Relaxed structures: Ca3V2O8

In Ca3V2O8, a fraction x of the V atoms was replaced by Nb. Every composition used one cell of 13 atoms with 2 of these sites, and the atoms and the lattice relaxed.

Ca3V2O8 (C2/m), relaxed in N12 (VASP):
{"group": "C2/m", "cell": {"a": 9.9, "b": 5.493, "c": 6.731, "beta": 114.1}, "sites": [["Ca", "2a", 0, 0, 0], ["Ca", "4i", 0.1717, 0, 0.5817], ["O", "4i", 0.1844, 0.5, 0.0643], ["O", "4i", 0.2433, 0.5, 0.6924], ["O", "8j", 0.0057, 0.2398, 0.7084], ["V", "4i", 0.1083, 0.5, 0.7927]]}

Ca3V2O8 (C2/m), relaxed in LDA (VASP):
{"group": "C2/m", "cell": {"a": 9.592, "b": 5.403, "c": 6.775, "beta": 114.44}, "sites": [["Ca", "2a", 0, 0, 0], ["Ca", "4i", 0.1782, 0, 0.5857], ["O", "4i", 0.1811, 0.5, 0.0629], ["O", "4i", 0.2438, 0.5, 0.6947], ["O", "8j", 0.0025, 0.2377, 0.2984], ["V", "4i", 0.104, 0.5, 0.7911]]}

Ca3V2O8 (C2/m), relaxed in r2SCAN0 (our DFT code):
{"group": "C2/m", "cell": {"a": 9.751, "b": 5.47, "c": 6.819, "beta": 114.51}, "sites": [["Ca", "2a", 0, 0, 0], ["Ca", "4i", 0.1773, 0, 0.5855], ["O", "4i", 0.1822, 0.5, 0.059], ["O", "4i", 0.2413, 0.5, 0.6951], ["O", "8j", 0.0009, 0.2423, 0.7053], ["V", "4i", 0.1052, 0.5, 0.7917]]}

Ca3V2O8 (C2/m), relaxed in vdW-DF-C09 (SIESTA):
{"group": "C2/m", "cell": {"a": 9.531, "b": 5.471, "c": 6.978, "beta": 115.55}, "sites": [["Ca", "2a", 0, 0, 0], ["Ca", "4i", 0.1899, 0, 0.5916], ["O", "4i", 0.1825, 0.5, 0.0565], ["O", "4i", 0.2394, 0.5, 0.6948], ["O", "8j", 0.0133, 0.2408, 0.3027], ["V", "4i", 0.0982, 0.5, 0.7875]]}

Ca3NbVO8 (Cm), unstable to distortion according to a learned potential, relaxed in r2SCAN (our DFT code):
{"group": "Cm", "cell": {"a": 10.293, "b": 5.685, "c": 6.744, "beta": 113.87}, "sites": [["Ca", "2a", 0.1616, 0, 0.5722], ["Ca", "2a", 0.3356, 0.5, 0.4316], ["Ca", "2a", 0.4928, 0.5, 0.9999], ["Nb", "2a", 0.386, 0, 0.1988], ["O", "2a", 0.1946, 0.5, 0.0725], ["O", "2a", 0.2407, 0.5, 0.6931], ["O", "2a", 0.2407, 0, 0.2971], ["O", "2a", 0.3241, 0, 0.9074], ["O", "4b", 0.0149, 0.2443, 0.7195], ["O", "4b", 0.4904, 0.2722, 0.2942], ["V", "2a", 0.1131, 0.5, 0.8001]]}

Ca3NbVO8 (Cm), unstable to distortion according to a learned potential, relaxed in N12 (VASP):
{"group": "Cm", "cell": {"a": 10.311, "b": 5.682, "c": 6.644, "beta": 113.63}, "sites": [["Ca", "2a", 0.1587, 0, 0.5687], ["Ca", "2a", 0.3377, 0.5, 0.4335], ["Ca", "2a", 0.4975, 0.5, 0.0018], ["Nb", "2a", 0.3851, 0, 0.1982], ["O", "2a", 0.193, 0.5, 0.0766], ["O", "2a", 0.2418, 0, 0.2988], ["O", "2a", 0.2427, 0.5, 0.694], ["O", "2a", 0.3182, 0, 0.9054], ["O", "4b", 0.0172, 0.2447, 0.721], ["O", "4b", 0.4878, 0.2721, 0.2899], ["V", "2a", 0.1151, 0.5, 0.8015]]}

Ca3NbVO8 (Cm), unstable to distortion according to a learned potential, relaxed in LDA (VASP):
{"group": "Cm", "cell": {"a": 10.093, "b": 5.56, "c": 6.697, "beta": 114.3}, "sites": [["Ca", "2a", 0.164, 0, 0.5744], ["Ca", "2a", 0.3363, 0.5, 0.4331], ["Ca", "2a", 0.48, 0.5, 0.9977], ["Nb", "2a", 0.3826, 0, 0.1976], ["O", "2a", 0.2097, 0.5, 0.0712], ["O", "2a", 0.2325, 0, 0.2896], ["O", "2a", 0.238, 0.5, 0.6837], ["O", "2a", 0.3342, 0, 0.906], ["O", "4b", 0.0133, 0.2391, 0.7219], ["O", "4b", 0.4916, 0.2718, 0.3024], ["V", "2a", 0.1127, 0.5, 0.7982]]}

Ca3NbVO8 (Cm), unstable to distortion according to a learned potential, relaxed in r2SCAN+D3(BJ) (our DFT code):
{"group": "Cm", "cell": {"a": 10.195, "b": 5.654, "c": 6.752, "beta": 114.09}, "sites": [["Ca", "2a", 0.1636, 0, 0.5734], ["Ca", "2a", 0.334, 0.5, 0.4309], ["Ca", "2a", 0.4906, 0.5, 0.9991], ["Nb", "2a", 0.387, 0, 0.1996], ["O", "2a", 0.1954, 0.5, 0.0714], ["O", "2a", 0.2401, 0.5, 0.6925], ["O", "2a", 0.2402, 0, 0.2964], ["O", "2a", 0.3268, 0, 0.9084], ["O", "4b", 0.0126, 0.2434, 0.718], ["O", "4b", 0.4928, 0.2723, 0.2965], ["V", "2a", 0.1116, 0.5, 0.7991]]}

Ca3NbVO8 (Cm), unstable to distortion according to a learned potential, relaxed in r2SCAN0 (our DFT code):
{"group": "Cm", "cell": {"a": 10.24, "b": 5.663, "c": 6.722, "beta": 113.93}, "sites": [["Ca", "2a", 0.1618, 0, 0.5719], ["Ca", "2a", 0.3351, 0.5, 0.4313], ["Ca", "2a", 0.4934, 0.5, 0.9999], ["Nb", "2a", 0.3864, 0, 0.1991], ["O", "2a", 0.1938, 0.5, 0.0704], ["O", "2a", 0.24, 0.5, 0.694], ["O", "2a", 0.2419, 0, 0.2976], ["O", "2a", 0.3231, 0, 0.909], ["O", "4b", 0.0153, 0.2462, 0.7196], ["O", "4b", 0.4904, 0.2714, 0.2936], ["V", "2a", 0.113, 0.5, 0.8001]]}

Ca3NbVO8 (Cm), unstable to distortion according to a learned potential, relaxed in vdW-DF-C09 (SIESTA):
{"group": "Cm", "cell": {"a": 10.098, "b": 5.628, "c": 6.83, "beta": 114.45}, "sites": [["Ca", "2a", 0.1684, 0, 0.5787], ["Ca", "2a", 0.3301, 0.5, 0.4267], ["Ca", "2a", 0.4841, 0.5, 0.998], ["Nb", "2a", 0.3882, 0, 0.2023], ["O", "2a", 0.201, 0.5, 0.0674], ["O", "2a", 0.2377, 0.5, 0.6871], ["O", "2a", 0.2383, 0, 0.2956], ["O", "2a", 0.333, 0, 0.9122], ["O", "4b", 0.008, 0.2405, 0.7155], ["O", "4b", 0.4972, 0.273, 0.3027], ["V", "2a", 0.1088, 0.5, 0.7955]]}

Ca3Nb2O8 (C2/m), unstable to distortion according to a learned potential, relaxed in N12 (VASP):
{"group": "C2/m", "cell": {"a": 10.445, "b": 5.87, "c": 6.617, "beta": 113.36}, "sites": [["Ca", "2a", 0, 0, 0], ["Ca", "4i", 0.1557, 0, 0.5581], ["Nb", "4i", 0.1138, 0.5, 0.8067], ["O", "4i", 0.185, 0.5, 0.1019], ["O", "4i", 0.2445, 0, 0.2939], ["O", "8j", 0.0153, 0.231, 0.717]]}

Ca3Nb2O8 (C2/m), unstable to distortion according to a learned potential, relaxed in r2SCAN0 (our DFT code):
{"group": "C2/m", "cell": {"a": 10.386, "b": 5.889, "c": 6.666, "beta": 113.26}, "sites": [["Ca", "2a", 0, 0, 0], ["Ca", "4i", 0.1574, 0, 0.5606], ["Nb", "4i", 0.1115, 0.5, 0.8066], ["O", "4i", 0.1804, 0.5, 0.0996], ["O", "4i", 0.2452, 0, 0.2916], ["O", "8j", 0.0142, 0.2309, 0.715]]}

Ca3Nb2O8 (C2/m), unstable to distortion according to a learned potential, relaxed in vdW-DF-C09 (SIESTA) (doubtful: it relaxed to a cell whose proportions differ from the given one's by over 8%):
{"group": "C2/m", "cell": {"a": 9.897, "b": 6.04, "c": 6.557, "beta": 111.33}, "sites": [["Ca", "2a", 0, 0, 0], ["Ca", "4i", 0.1639, 0, 0.5659], ["Nb", "4i", 0.0898, 0.5, 0.8107], ["O", "4i", 0.1505, 0.5, 0.1121], ["O", "4i", 0.2497, 0, 0.2743], ["O", "8j", 0.008, 0.2217, 0.7085]]}
